Relaxed structures: BiSeBr

In a sheet of BiSeBr, one Se atom in 12 was replaced by S, As or Sb. All runs used one cell of 36 atoms, in which the atoms and the in-plane lattice relaxed.

A sheet of BiSeBr, relaxed in r2SCAN:
36
Lattice="-12.4627 7.1954 0 0 -14.3907 0 0 0 16.537" pbc="T T F"
Br -4.154 -9.594 6.551
Br 0 -9.594 6.551
Br -10.386 -5.996 6.551
Br -6.231 -5.996 6.551
Br -2.077 -5.996 6.551
Br -8.308 -2.398 6.551
Br -4.154 -2.398 6.551
Br 0 -2.398 6.551
Br -10.386 1.199 6.551
Br -6.231 1.199 6.551
Br -2.077 1.199 6.551
Br -8.308 4.797 6.551
Bi -2.077 -10.793 8.458
Bi -8.308 -7.195 8.458
Bi -4.154 -7.195 8.458
Bi 0 -7.195 8.458
Bi -10.386 -3.598 8.458
Bi -6.231 -3.598 8.458
Bi -2.077 -3.598 8.458
Bi -8.308 0 8.458
Bi -4.154 0 8.458
Bi 0 0 8.458
Bi -10.386 3.598 8.458
Bi -6.231 3.598 8.458
Se 0 -11.992 9.995
Se -6.231 -8.395 9.995
Se -2.077 -8.395 9.995
Se -8.308 -4.797 9.995
Se -4.154 -4.797 9.995
Se 0 -4.797 9.995
Se -10.386 -1.199 9.995
Se -6.231 -1.199 9.995
Se -2.077 -1.199 9.995
Se -8.308 2.398 9.995
Se -4.154 2.398 9.995
Se -10.386 5.996 9.995

A sheet of BiSeBr, relaxed in PBEsol:
36
Lattice="-12.3218 7.114 0 0 -14.228 0 0 0 16.537" pbc="T T F"
Br -4.107 -9.485 6.554
Br 0 -9.485 6.554
Br -10.268 -5.928 6.554
Br -6.161 -5.928 6.554
Br -2.054 -5.928 6.554
Br -8.215 -2.371 6.554
Br -4.107 -2.371 6.554
Br 0 -2.371 6.554
Br -10.268 1.186 6.554
Br -6.161 1.186 6.554
Br -2.054 1.186 6.554
Br -8.215 4.743 6.554
Bi -2.054 -10.671 8.448
Bi -8.215 -7.114 8.448
Bi -4.107 -7.114 8.448
Bi 0 -7.114 8.448
Bi -10.268 -3.557 8.448
Bi -6.161 -3.557 8.448
Bi -2.054 -3.557 8.448
Bi -8.215 0 8.448
Bi -4.107 0 8.448
Bi 0 0 8.448
Bi -10.268 3.557 8.448
Bi -6.161 3.557 8.448
Se 0 -11.857 10.002
Se -6.161 -8.3 10.002
Se -2.054 -8.3 10.002
Se -8.215 -4.743 10.002
Se -4.107 -4.743 10.002
Se 0 -4.743 10.002
Se -10.268 -1.186 10.002
Se -6.161 -1.186 10.002
Se -2.054 -1.186 10.002
Se -8.215 2.371 10.002
Se -4.107 2.371 10.002
Se -10.268 5.928 10.002

A sheet of BiSeBr, relaxed in r2SCAN+D3(BJ)-ATM:
36
Lattice="-12.3939 7.1556 0 0 -14.3113 0 0 0 16.537" pbc="T T F"
Br -4.131 -9.541 6.544
Br 0 -9.541 6.544
Br -10.328 -5.963 6.544
Br -6.197 -5.963 6.544
Br -2.066 -5.963 6.544
Br -8.263 -2.385 6.544
Br -4.131 -2.385 6.544
Br 0 -2.385 6.544
Br -10.328 1.193 6.544
Br -6.197 1.193 6.544
Br -2.066 1.193 6.544
Br -8.263 4.77 6.544
Bi -2.066 -10.733 8.457
Bi -8.263 -7.156 8.457
Bi -4.131 -7.156 8.457
Bi 0 -7.156 8.457
Bi -10.328 -3.578 8.457
Bi -6.197 -3.578 8.457
Bi -2.066 -3.578 8.457
Bi -8.263 0 8.457
Bi -4.131 0 8.457
Bi 0 0 8.457
Bi -10.328 3.578 8.457
Bi -6.197 3.578 8.457
Se 0 -11.926 10.003
Se -6.197 -8.348 10.003
Se -2.066 -8.348 10.003
Se -8.263 -4.77 10.003
Se -4.131 -4.77 10.003
Se 0 -4.77 10.003
Se -10.328 -1.193 10.003
Se -6.197 -1.193 10.003
Se -2.066 -1.193 10.003
Se -8.263 2.385 10.003
Se -4.131 2.385 10.003
Se -10.328 5.963 10.003

S substituting for Se in a sheet of BiSeBr, 1 in 12, relaxed in r2SCAN:
36
Lattice="-12.4419 7.1834 0 0 -14.3667 0 0 0 16.537" pbc="T T F"
Br 0 -9.564 6.532
Br -10.357 -5.993 6.532
Br -2.085 1.19 6.532
Br -4.133 -9.586 6.56
Br -6.207 -5.989 6.56
Br -2.078 -5.973 6.56
Br -8.309 -2.403 6.56
Br -4.156 -2.405 6.56
Br 0 -2.378 6.56
Br -10.364 1.21 6.56
Br -6.235 1.195 6.56
Br -8.286 4.778 6.56
Bi 0 -14.339 8.443
Bi -2.049 -10.789 8.443
Bi -10.392 -3.606 8.443
Bi -8.291 -7.186 8.466
Bi -4.139 -7.187 8.471
Bi 0 -7.179 8.466
Bi -6.228 -3.597 8.471
Bi -2.074 -3.583 8.471
Bi -8.303 -0.004 8.471
Bi -4.151 -0.002 8.466
Bi -10.368 3.6 8.471
Bi -6.214 3.587 8.471
S 0 -11.972 9.808
Se -4.127 -11.977 10.001
Se -10.374 -8.36 10.001
Se -6.218 -8.382 10.009
Se -2.059 -8.396 10.001
Se -8.315 -4.794 10.001
Se -4.147 -4.789 10.01
Se 0 -4.786 10.009
Se -10.383 -1.213 10.001
Se -6.224 -1.199 10.009
Se -2.068 -1.177 10.001
Se -8.295 2.394 10.01

S substituting for Se in a sheet of BiSeBr, 1 in 12, relaxed in PBEsol:
36
Lattice="-12.3019 7.1025 0 0 -14.205 0 0 0 16.537" pbc="T T F"
Br 0 -9.455 6.536
Br -10.239 -5.926 6.536
Br -2.063 1.176 6.536
Br -4.085 -9.479 6.562
Br -6.138 -5.922 6.562
Br -2.054 -5.906 6.562
Br -8.217 -2.376 6.562
Br -4.11 -2.377 6.562
Br 0 -2.35 6.562
Br -10.248 1.196 6.562
Br -6.164 1.181 6.562
Br -8.192 4.726 6.562
Bi 0 -14.178 8.437
Bi -2.027 -10.667 8.437
Bi -10.275 -3.565 8.437
Bi -8.197 -7.105 8.455
Bi -4.093 -7.107 8.461
Bi 0 -7.098 8.455
Bi -6.159 -3.556 8.461
Bi -2.051 -3.542 8.461
Bi -8.209 -0.004 8.461
Bi -4.105 -0.002 8.455
Bi -6.143 3.546 8.461
Bi -10.251 3.56 8.461
S 0 -11.838 9.82
Se -4.082 -11.842 10.008
Se -10.257 -8.267 10.008
Se -6.148 -8.288 10.015
Se -2.037 -8.3 10.008
Se -8.22 -4.74 10.008
Se -4.101 -4.735 10.015
Se 0 -4.731 10.015
Se -10.265 -1.198 10.008
Se -6.154 -1.186 10.015
Se -2.045 -1.165 10.008
Se -8.201 2.368 10.015

As substituting for Se in a sheet of BiSeBr, 1 in 12, spin-polarized, relaxed in r2SCAN:
36
Lattice="-12.4665 7.1976 0 0 -14.3951 0 0 0 16.537" pbc="T T F"
Br -8.311 -9.579 6.536
Br -4.157 -9.596 6.544
Br -6.248 -6.007 6.536
Br -2.063 -6.007 6.536
Br -8.309 -2.398 6.544
Br -4.156 -2.382 6.536
Br 0 -2.401 6.544
Br -10.404 1.191 6.536
Br -6.218 1.191 6.536
Br 0 -9.582 6.577
Br -10.376 -6.005 6.577
Br -2.091 1.192 6.577
Bi -6.234 -10.783 8.432
Bi -8.326 -7.189 8.429
Bi -4.167 -7.203 8.432
Bi 0 -7.215 8.429
Bi -6.233 -3.586 8.432
Bi -2.067 -3.606 8.432
Bi -8.3 -0.006 8.432
Bi -4.141 0.009 8.429
Bi -10.4 3.592 8.432
Bi 0 -14.389 8.558
Bi -2.072 -10.8 8.558
Bi -10.394 -3.602 8.558
As 0 -11.996 10.032
Se -6.232 -8.398 9.975
Se -2.091 -8.374 10.006
Se -8.284 -4.798 10.006
Se -4.156 -4.798 9.967
Se 0 -4.797 9.975
Se -10.375 -1.177 10.006
Se -6.234 -1.2 9.975
Se -2.091 -1.223 10.006
Se -8.311 2.399 9.967
Se -4.182 2.4 10.006
Se -10.376 5.975 10.006

As substituting for Se in a sheet of BiSeBr, 1 in 12, spin-polarized, relaxed in PBEsol:
36
Lattice="-12.3011 7.1021 0 0 -14.2041 0 0 0 16.537" pbc="T T F"
Br -8.198 -9.452 6.523
Br -4.071 -9.487 6.549
Br -6.164 -5.93 6.523
Br -2.034 -5.924 6.523
Br -8.231 -2.385 6.549
Br -4.103 -2.35 6.523
Br 0 -2.333 6.549
Br -10.267 1.178 6.523
Br -6.137 1.172 6.523
Br -2.04 -13.014 6.587
Br 0 -9.482 6.587
Br -10.261 -5.912 6.587
Bi -6.143 -10.647 8.408
Bi -8.211 -7.096 8.42
Bi -4.102 -7.112 8.408
Bi 0 -7.114 8.42
Bi -6.158 -3.545 8.408
Bi -2.041 -3.547 8.408
Bi -8.199 -0.01 8.408
Bi -4.09 0.006 8.42
Bi -10.26 3.555 8.408
Bi 0 -14.155 8.579
Bi -2.008 -10.678 8.579
Bi -10.294 -3.576 8.579
Se -6.146 -8.288 9.973
Se -2.06 -8.253 10.015
Se -8.167 -4.743 10.015
Se -4.1 -4.735 9.96
Se 0 -4.73 9.973
Se -10.241 -1.151 10.015
Se -6.155 -1.186 9.973
Se -2.074 -1.208 10.015
Se -8.201 2.367 9.96
Se -4.134 2.359 10.015
Se -10.227 5.894 10.015
As 0 -11.837 10.128

Sb substituting for Se in a sheet of BiSeBr, 1 in 12, spin-polarized, relaxed in r2SCAN:
36
Lattice="-12.4656 7.197 0 0 -14.394 0 0 0 16.537" pbc="T T F"
Br -4.253 -9.54 6.512
Br -6.24 -5.988 6.54
Br -2.083 -6.008 6.54
Br 0 -2.512 6.512
Br -4.144 -2.398 6.54
Br -8.213 -2.343 6.512
Br -10.383 1.189 6.54
Br -6.226 1.209 6.54
Br -8.322 4.799 6.54
Br -2.06 -13.185 6.56
Br 0 -9.616 6.56
Br -10.405 -5.987 6.56
Bi -6.235 -10.78 8.436
Bi -8.323 -7.19 8.439
Bi -4.17 -7.203 8.436
Bi 0 -7.212 8.439
Bi -6.231 -3.583 8.436
Bi -2.065 -3.608 8.436
Bi -8.295 -0.006 8.436
Bi -4.142 0.007 8.439
Bi -10.401 3.589 8.436
Bi 0 -14.372 8.499
Bi -2.058 -10.807 8.499
Bi -10.407 -3.61 8.499
Se -6.246 -8.389 9.98
Se -2.084 -8.393 9.983
Se -8.304 -4.794 9.983
Se -4.155 -4.798 9.97
Se 0 -4.813 9.98
Se -10.382 -1.196 9.983
Se -6.22 -1.192 9.98
Se -2.078 -1.207 9.983
Se -8.31 2.399 9.97
Se -4.162 2.403 9.983
Se -10.388 5.99 9.983
Sb 0 -11.995 10.387

Sb substituting for Se in a sheet of BiSeBr, 1 in 12, spin-polarized, relaxed in PBEsol:
36
Lattice="-12.3173 7.1114 0 0 -14.2228 0 0 0 16.537" pbc="T T F"
Br -2.047 -13.034 6.542
Br 0 -9.489 6.542
Br -4.203 -9.426 6.521
Br -10.271 -5.923 6.542
Br -6.161 -5.915 6.548
Br -2.062 -5.934 6.548
Br 0 -2.482 6.521
Br -4.095 -2.375 6.548
Br -8.115 -2.315 6.521
Br -10.255 1.178 6.548
Br -6.157 1.197 6.548
Br -8.223 4.737 6.548
Bi -6.159 -10.654 8.439
Bi -8.225 -7.104 8.432
Bi -4.117 -7.118 8.439
Bi 0 -7.126 8.432
Bi -2.042 -3.562 8.439
Bi -6.158 -3.543 8.439
Bi -8.2 -0.006 8.439
Bi -4.093 0.007 8.432
Bi -10.276 3.549 8.439
Bi 0 -14.194 8.463
Bi -2.028 -10.682 8.463
Bi -10.29 -3.57 8.463
Se -4.096 -11.847 9.988
Se -6.174 -8.288 9.995
Se -2.053 -8.308 9.988
Se 0 -4.759 9.995
Se -8.221 -4.735 9.988
Se -4.106 -4.741 9.988
Se -10.264 -1.196 9.988
Se -6.143 -1.176 9.995
Se -2.043 -1.18 9.988
Se -8.212 2.37 9.988
Se -10.274 5.931 9.988
Sb 0 -11.852 10.368

Sb substituting for Se in a sheet of BiSeBr, 1 in 12, spin-polarized, relaxed in r2SCAN+D3(BJ)-ATM:
36
Lattice="-12.3957 7.1567 0 0 -14.3133 0 0 0 16.537" pbc="T T F"
Br -4.219 -9.492 6.505
Br -6.206 -5.956 6.529
Br -2.069 -5.974 6.529
Br 0 -2.486 6.505
Br -4.121 -2.383 6.529
Br -8.177 -2.335 6.505
Br -10.327 1.182 6.529
Br -6.19 1.2 6.529
Br -8.274 4.774 6.529
Br -2.047 -13.109 6.557
Br 0 -9.564 6.557
Br -10.349 -5.953 6.557
Bi -6.198 -10.721 8.432
Bi -8.275 -7.15 8.439
Bi -4.144 -7.163 8.432
Bi 0 -7.17 8.439
Bi -6.198 -3.565 8.432
Bi -2.054 -3.585 8.432
Bi -8.252 -0.007 8.432
Bi -4.121 0.006 8.439
Bi -10.342 3.571 8.432
Bi 0 -14.289 8.505
Bi -2.045 -10.747 8.505
Bi -10.351 -3.591 8.505
Se -6.207 -8.344 9.985
Se -2.072 -8.342 9.994
Se -8.254 -4.769 9.994
Se -4.132 -4.771 9.973
Se 0 -4.782 9.985
Se -10.323 -1.185 9.994
Se -6.188 -1.187 9.985
Se -2.069 -1.202 9.994
Se -8.264 2.386 9.973
Se -4.142 2.387 9.994
Se -10.326 5.954 9.994
Sb 0 -11.928 10.403
